Crystal record: MgPbAl4O8 (F-43m)

MgPbAl4O8 was modelled from MgCdAl4O8 (F-43m; itself made from MgAl2O4 by substitution) by replacing Cd by Pb.

Method
VASP relaxed the cell in PBEsol, with PBE PAW potentials (O, Mg, Al, Pb_d), a 520 eV cutoff, Gaussian smearing of 0.02 eV. That geometry also served for the hybrid PBE0@PBE (GPAW). A copy was also relaxed with the machine-learned potential MACE-MPA-0 and r2SCAN (VASP).

Computing times, on virtual CPUs of a shared Intel Xeon server
Method | k-points | One run
PBEsol (VASP) | 5×5×5 | not given
r2SCAN (VASP) | 5×5×5 | not given
PBE0@PBE (GPAW) | 3×3×3 | 1.9 min on 4 CPUs
MACE-MPA-0 | n/a | under 1 s on 1 CPU
One run is the wall time to compute the 14-atom cell from scratch, at fixed geometry with those k-points, plus any analysis of its bands, orbitals and charges, which differs between methods.

The PBE0@PBE k-mesh misses a band edge, which was reached by a step of 0.12 eV along the PBEsol bands. Spin-orbit coupling is left out of the properties listed below, though the crystal holds Pb.

Structure
Cubic, F-43m (No. 216), with a = 8.438 Å
O 16e (0.149, 0.149, 0.649), 16e (0.110, 0.110, 0.110)
Mg 4c (1/4, 1/4, 1/4)
Al 16e (0.125, 0.125, 0.875)
Pb 4b (0, 0, 1/2)

Mg has 4 O at 2.05 Å; Al has 6 O at 1.92 to 1.99 Å; Pb has 4 O at 2.18 Å.

Stability
At 0 K, PBEsol finds no imaginary vibration at the zone centre.

Properties
Property | Method and value
Band gap (eV) | PBEsol gives 1.96, PBE0@PBE gives 3.92, r2SCAN gives 2.66
Formation energy (eV/atom) | PBEsol gives −2.645, MACE-MPA-0 gives −2.662, r2SCAN gives −2.833
Volume per atom (Å³) | PBEsol gives 10.73, MACE-MPA-0 gives 11.02, r2SCAN gives 10.68
Mean static permittivity | PBEsol gives 10.4
Bulk modulus (GPa) | PBEsol gives 171, MACE-MPA-0 gives 159, r2SCAN gives 184
Harmonic-mean electron mass (m_e) | PBEsol gives 1.787
Harmonic-mean hole mass (m_e) | r2SCAN gives 1.73

In PBEsol the gap is indirect; the valence edge is mainly O p and Pb s; the conduction edge is mainly O s and Al s.